Relaxed structures: ScInGaN3

One point defect at a time was put into ScInGaN3: Sc vacancy; In vacancy. The perfect cell has 36 atoms. Its lattice was held, and the atoms relaxed.

ScInGaN3 (Cc), relaxed in r2SCAN+rVV10:
{"group": "Cc", "cell": {"a": 10.268, "b": 5.916, "c": 5.353, "beta": 90.17}, "sites": [["Ga", "4a", 0.0009, 0.3376, 0.4877], ["In", "4a", 0.3365, 0.3256, 0.4836], ["N", "4a", 0.0035, 0.3578, 0.852], ["N", "4a", 0.1542, 0.1685, 0.3761], ["N", "4a", 0.3418, 0.3194, 0.8901], ["Sc", "4a", 0.1631, 0.1719, 0.9825]]}

A neutral Sc vacancy in ScInGaN3 (Cc), 36-atom cell, spin-polarized, relaxed in r2SCAN:
35
Lattice="-5.1354 2.9628 5.3656 0.0067 -5.9257 5.372 5.1488 2.9628 5.3783" pbc="T T T"
In -1.733 1.074 2.705
Ga 0.081 -2.047 2.762
Sc 1.678 0.989 2.846
N -1.381 -0.933 3.348
Ga 0.007 -3.935 5.447
Ga -0.029 2.034 5.419
Sc 1.683 -1.058 5.54
In -1.715 -1.039 5.461
Sc -3.454 1.942 5.494
In 3.495 1.948 5.47
N 1.587 1.02 5.697
N -1.62 1.07 5.991
N -0.002 -2.135 6.156
Ga 0.009 -2.012 8.103
In -1.626 0.973 8.15
Ga 0.05 3.971 8.084
Sc -3.454 -1.96 8.166
In 3.456 -1.913 8.152
N -1.623 -1.101 8.675
N 1.583 -1.111 8.674
N 0.002 -3.828 8.833
N -3.503 1.915 8.771
N -5.09 -0.868 8.859
N -0.123 2.247 8.946
Sc 1.676 -0.965 10.709
In -1.684 -1.046 10.855
Ga 0.039 1.988 10.864
N 3.495 -1.876 11.3
N -1.592 1.05 11.344
N 0.074 -2.099 11.521
N -3.557 -1.973 11.456
N 1.597 1.017 11.452
N 0.052 3.805 11.566
N -1.59 -1.083 14.014
N 1.601 -1.002 14.143

A neutral Sc vacancy in ScInGaN3 (Cc), 36-atom cell, spin-polarized, relaxed in PBEsol:
35
Lattice="-5.1209 2.9558 5.3477 0.0083 -5.9117 5.3555 5.1375 2.9558 5.3633" pbc="T T T"
Ga 0.064 -2.036 2.746
In -1.733 1.057 2.715
Sc 1.676 0.994 2.886
N -1.4 -0.941 3.321
Ga 0.012 -3.924 5.446
In -1.715 -1.034 5.418
Ga -0.011 2.021 5.401
Sc 1.683 -1.053 5.475
In 3.473 1.937 5.467
Sc -3.443 1.953 5.493
N 1.589 0.988 5.594
N -1.616 1.069 5.958
N 0.001 -2.112 6.127
Ga -0.013 -2 8.065
Sc -3.439 -1.946 8.147
In 3.466 -1.907 8.121
In -1.601 0.981 8.111
Ga 0.059 3.951 8.079
N 1.581 -1.163 8.691
N -1.622 -1.083 8.656
N -3.486 1.903 8.707
N -0.007 -3.801 8.793
N -5.073 -0.864 8.837
N -0.105 2.231 8.91
Sc 1.679 -0.966 10.73
In -1.676 -1.046 10.833
Ga 0.044 1.983 10.813
N 3.487 -1.872 11.277
N -1.59 1.051 11.307
N 1.599 1.011 11.428
N 0.082 -2.097 11.493
N -3.543 -1.961 11.451
N 0.057 3.798 11.518
N -1.576 -1.066 13.967
N 1.604 -0.982 14.113

A neutral Sc vacancy in ScInGaN3 (Cc), 36-atom cell, spin-polarized, relaxed in r2SCAN+rVV10:
35
Lattice="-5.1259 2.9582 5.3455 0.0081 -5.9164 5.3531 5.1421 2.9582 5.3608" pbc="T T T"
In -1.731 1.076 2.692
Ga 0.082 -2.044 2.755
Sc 1.676 0.986 2.847
N -1.388 -0.934 3.323
Ga 0.008 -3.93 5.428
In -1.713 -1.035 5.436
Ga -0.027 2.031 5.405
Sc 1.682 -1.055 5.544
Sc -3.447 1.939 5.478
In 3.491 1.942 5.461
N 1.585 1.019 5.69
N -1.616 1.068 5.97
N -0.008 -2.134 6.131
Sc -3.445 -1.958 8.137
Ga 0.008 -2.008 8.073
In 3.458 -1.914 8.125
In -1.624 0.972 8.127
Ga 0.057 3.964 8.055
N -1.619 -1.099 8.645
N 1.584 -1.091 8.617
N -3.498 1.911 8.749
N 0.004 -3.819 8.803
N -5.078 -0.868 8.826
N -0.109 2.239 8.907
Sc 1.675 -0.959 10.659
In -1.681 -1.047 10.82
Ga 0.046 1.982 10.822
N 3.488 -1.872 11.253
N -1.582 1.046 11.3
N -3.552 -1.97 11.421
N 1.6 1.012 11.41
N 0.08 -2.092 11.475
N 0.056 3.794 11.525
N -1.582 -1.084 13.965
N 1.603 -0.999 14.096

A neutral In vacancy in ScInGaN3 (Cc), 36-atom cell, spin-polarized, relaxed in r2SCAN:
35
Lattice="-5.1354 2.9628 5.3656 0.0067 -5.9257 5.372 5.1488 2.9628 5.3783" pbc="T T T"
Sc 1.697 1.013 2.743
Ga -0.023 -1.983 2.763
In -1.705 1.021 2.835
N 1.486 -0.927 3.252
N 0.002 -3.793 3.499
Sc 1.721 -1.033 5.29
Ga 0.009 -3.919 5.446
Ga 0.066 2.018 5.432
In -1.683 -1.079 5.497
In 3.458 1.954 5.46
Sc -3.492 1.951 5.569
N -1.59 1.055 5.733
N 1.607 0.97 5.997
N 0.094 -2.101 6.137
Ga 0.112 -2.023 8.076
In 3.46 -1.916 8.134
Sc 1.666 0.963 8.094
Ga -0.007 3.972 8.129
Sc -3.506 -1.946 8.197
N -1.566 -1.311 8.684
N 3.444 1.863 8.679
N 0.051 -3.805 8.847
N 1.609 -1.011 8.77
N 0.207 2.237 8.939
In -1.643 -1 10.815
Sc 1.701 -1.009 10.871
Ga 0.007 2.004 10.856
N -1.609 1.071 11.332
N -3.525 -1.934 11.364
N 3.53 -1.879 11.398
N 1.581 0.998 11.475
N 0.059 -2.117 11.559
N -0.005 3.805 11.561
N -1.612 -1.039 14.028
N 1.574 -0.991 14.171

A neutral In vacancy in ScInGaN3 (Cc), 36-atom cell, spin-polarized, relaxed in PBEsol:
35
Lattice="-5.1209 2.9558 5.3477 0.0083 -5.9117 5.3555 5.1375 2.9558 5.3633" pbc="T T T"
Sc 1.705 1.023 2.722
Ga -0.031 -2.001 2.752
In -1.694 1.024 2.855
N 1.453 -0.916 3.283
N 0.012 -3.796 3.49
Sc 1.722 -1.026 5.331
Ga 0.014 -3.918 5.437
Ga 0.049 2.001 5.429
In -1.672 -1.054 5.507
Sc -3.475 1.942 5.495
In 3.445 1.947 5.462
N -1.612 1.065 5.683
N 1.6 0.962 6.005
N 0.102 -2.098 6.122
Ga 0.107 -2.007 8.064
Sc -3.48 -1.935 8.145
In 3.458 -1.918 8.117
Sc 1.66 0.971 8.1
Ga -0.018 3.95 8.091
N -1.574 -1.293 8.624
N 3.454 1.858 8.661
N 0.083 -3.801 8.818
N 1.616 -1.004 8.753
N 0.208 2.23 8.896
In -1.636 -0.997 10.739
Sc 1.706 -1.012 10.847
Ga 0.013 1.997 10.799
N -3.501 -1.942 11.33
N -1.603 1.064 11.302
N 3.527 -1.88 11.38
N 1.583 0.987 11.42
N 0.055 -2.106 11.506
N 0.011 3.797 11.521
N -1.614 -1.04 13.997
N 1.563 -0.976 14.09

A neutral In vacancy in ScInGaN3 (Cc), 36-atom cell, spin-polarized, relaxed in r2SCAN+rVV10:
35
Lattice="-5.1259 2.9582 5.3455 0.0081 -5.9164 5.3531 5.1421 2.9582 5.3608" pbc="T T T"
Sc 1.695 1.021 2.734
Ga -0.026 -1.983 2.751
In -1.705 1.02 2.832
N 1.498 -0.931 3.208
N 0 -3.786 3.486
Sc 1.725 -1.036 5.255
Ga 0.01 -3.912 5.429
Ga 0.066 2.014 5.417
In 3.454 1.954 5.441
In -1.682 -1.077 5.489
Sc -3.484 1.945 5.578
N -1.584 1.053 5.729
N 1.607 0.961 5.964
N 0.101 -2.095 6.109
Ga 0.116 -2.015 8.045
In 3.457 -1.91 8.104
Sc 1.665 0.959 8.061
Ga -0.005 3.965 8.105
Sc -3.499 -1.946 8.18
N -1.56 -1.296 8.641
N 1.61 -1.008 8.741
N 3.441 1.86 8.653
N 0.049 -3.794 8.816
N 0.199 2.224 8.898
In -1.633 -0.999 10.773
Sc 1.703 -1.007 10.838
Ga 0.009 1.997 10.814
N -3.514 -1.925 11.32
N -1.606 1.069 11.287
N 3.529 -1.875 11.362
N 1.578 0.996 11.442
N 0.064 -2.113 11.518
N -0.01 3.793 11.517
N -1.606 -1.034 13.974
N 1.573 -0.995 14.137

A neutral In vacancy in ScInGaN3 (Cc), 36-atom cell, spin-polarized, relaxed in HSE06:
35
Lattice="-5.1292 2.9583 5.3625 0.0063 -5.9167 5.3685 5.1419 2.9583 5.3745" pbc="T T T"
Sc 1.689 1.002 2.75
Ga -0.019 -1.97 2.764
In -1.703 1.018 2.819
N 1.483 -0.92 3.262
N -0.001 -3.79 3.49
Sc 1.714 -1.03 5.28
Ga 0.006 -3.913 5.441
Ga 0.074 2.019 5.419
In -1.682 -1.088 5.474
In 3.454 1.952 5.451
Sc -3.491 1.953 5.565
N -1.585 1.045 5.73
N 1.61 0.973 5.992
N 0.085 -2.094 6.131
Ga 0.111 -2.027 8.07
In 3.453 -1.914 8.128
Sc 1.671 0.958 8.079
Ga -0.003 3.974 8.128
Sc -3.505 -1.945 8.191
N -1.567 -1.315 8.7
N 3.431 1.866 8.669
N 0.042 -3.806 8.836
N 1.608 -1.009 8.761
N 0.218 2.232 8.937
In -1.646 -0.999 10.828
Sc 1.697 -1.007 10.859
Ga 0.007 2.001 10.86
N -1.61 1.067 11.328
N -3.522 -1.932 11.362
N 3.518 -1.879 11.386
N 1.586 0.996 11.472
N 0.058 -2.11 11.552
N -0.005 3.807 11.55
N -1.612 -1.036 14.02
N 1.582 -0.987 14.166
